Computed properties of Cr2TaWN4 (P3)

This crystal was modelled from Cr2TaWN4 (P3m1; itself made from WN by substitution) by rearranging the Ta and W atoms into a pattern of space group P3.

PBEsol: plane-wave DFT (VASP), gave the structure
PET-OMat-S: machine-learned potential, relaxed for itself
r2SCAN: meta-GGA DFT (VASP), at the PBEsol geometry

Computing times, on virtual CPUs of a shared AMD EPYC server
Method | k-points | One run
PBEsol (VASP) | 7×7×3 | not given
r2SCAN (VASP) | 7×7×3 | not given
v2-sregTM (VASP) | 7×7×3 | not given
PET-OMat-S | n/a | under 1 s on 1 CPU
PBEsol+DMFT (w2dynamics) | 8×8×4 | 17 min on 16 CPUs
One run is the wall time to compute the 24-atom cell from scratch, at fixed geometry with those k-points, plus any analysis of its bands, orbitals and charges, which differs between methods. DMFT's k-points and times are for primitive cells, which can have fewer atoms, and one run covers its bands and all the iterations of its loop.

The spins were started parallel, and another order may lie lower.

The crystal is trigonal, P3 (No. 143), with a = 5.346 Å, c = 10.668 Å. Its sites are N 1c (2/3, 1/3, 0.0033), 1b (1/3, 2/3, 0.0140), 1a (0, 0, 0.0251), 3d (0.3142, 0.3200, 0.7224), 1c (2/3, 1/3, 0.5050), 1b (1/3, 2/3, 0.5217), 1a (0, 0, 0.5285), 3d (0.3140, 0.3286, 0.2266); Cr 3d (0.6664, 0.0026, 0.5404), 3d (0.6652, 0.0025, 0.0476); Ta 1c (2/3, 1/3, 0.8153), 1b (1/3, 2/3, 0.8233), 1c (2/3, 1/3, 0.3169); W 1a (0, 0, 0.8370), 1b (1/3, 2/3, 0.3356), 1a (0, 0, 0.3403).

Formation energy (eV/atom): PBEsol gives −0.596, PET-OMat-S gives −0.510
Spin moment per atom (μB): PBEsol gives 0.22, r2SCAN gives 0.32
Volume per atom (Å³): PBEsol gives 11.00, PET-OMat-S gives 11.49
Bulk modulus (GPa): PET-OMat-S gives 184

It has no band gap in PBEsol, and the states at the Fermi level are mainly Cr d. Dynamical mean-field theory (PBEsol+DMFT in w2dynamics; U = 5.7 eV and J = 0.7 eV on Cr d; a static U of 6 eV on N p) describes the paramagnet at 600 K. Such results depend on U and J, and some true Mott insulators stay metals. The paramagnet is a metal whose quasiparticles are damped, so its mass enhancement is rough. It has a mass enhancement of 1.9 and unscreened d moments of up to 0.9 μB.

At 0 K, PET-OMat-S finds no imaginary vibration at the zone centre. In PBEsol another ordering, of space group P3m1, lies 6 meV/atom lower.